Crystal record: Hf3TiCN2 (I4mm)

Hf3TiCN2 was derived from Hf3NbCN2 (I4mm; itself made from Hf4N3 by substitution) by replacing Nb by Ti.

r2SCAN: meta-GGA DFT, gave the structure
HSE06: hybrid DFT, relaxed for itself

Computing times, on virtual CPUs of a shared AMD EPYC server
Method | k-points | One run
r2SCAN | 12×12×12 | 2.4 min on 1 CPU
r2SCAN+rVV10 | 12×12×12 | 1.8 min on 1 CPU
HSEsol | 10×10×10 | 64 s on 12 CPUs
HSE06 | 10×10×10 | 64 s on 12 CPUs
PBEsol+DMFT (w2dynamics) | 12×12×12 | not given
One run is the wall time to compute the 7-atom cell from scratch, at fixed geometry with those k-points, plus any analysis of its bands, orbitals and charges, which differs between methods. DMFT's k-points and times are for primitive cells, which can have fewer atoms, and one run covers its bands and all the iterations of its loop.

The formation energy's elemental references include diamond-cubic C. The resistivity is only the part that phonons cause in a perfect, ordered crystal, by the Boltzmann equation with harmonic phonons and no thermal expansion. In tests, half of 74 compounds measured 1.1 to 2 times r2SCAN's value, or 1.2 to 2.1 times PBEsol's, in part from their defects. A quarter measured more, carbides often several times as much, and a few about a third less than was computed. Spin-orbit coupling is left out, and can matter with Hf: in tests with Ta, W, Re, Ir and Pt, leaving it out put the resistivity 4 to 36% low. With a mean free path under about 3 nm a real metal's resistivity begins to saturate. That is left out, and may be why PBEsol puts titanium's and vanadium's about 25% high. Vanadium's is 60% high in r2SCAN, which makes its coupling too strong. The mean over directions is the inverse of the mean conductivity, and is near a polycrystal's value. HSE06 tends to make a metal's bands too wide and its moments too large, so a GGA is often nearer to measurement.

The crystal is tetragonal (I4mm). Its primitive cell in fractional coordinates:
a, b, c = 5.538, 5.538, 5.538 Å; α, β, γ = 132.39°, 132.39°, 69.62°
C 0.4978 0.4978 0
N 0.7483 0.2483 0.5
N 0.2483 0.7483 0.5
Ti 0.2681 0.2681 0
Hf 0.499 0.999 0.5
Hf 0.999 0.499 0.5
Hf 0.7394 0.7394 0

Property | Method and value
Formation energy (eV/atom) | r2SCAN gives −1.398, HSE06 gives −1.311
Volume per atom (Å³) | r2SCAN gives 12.99, HSE06 gives 12.94
Resistivity from phonons at 300 K (mean over directions), in μΩ cm | r2SCAN gives 42.1

It has no band gap in r2SCAN, and the states at the Fermi level are mainly Hf d and Ti d. It has none in HSEsol or HSE06 either. Dynamical mean-field theory (PBEsol+DMFT in w2dynamics; U = 4.6 eV and J = 0.57 eV on Ti d; a static U of 6 eV on N p) describes the paramagnet at 600 K. Such results depend on U and J, and some true Mott insulators stay metals. The paramagnet is a Fermi liquid. It has a mass enhancement of 1.1 and no large unscreened d moment.

At 0 K, r2SCAN finds no imaginary vibration in a supercell of 448 atoms.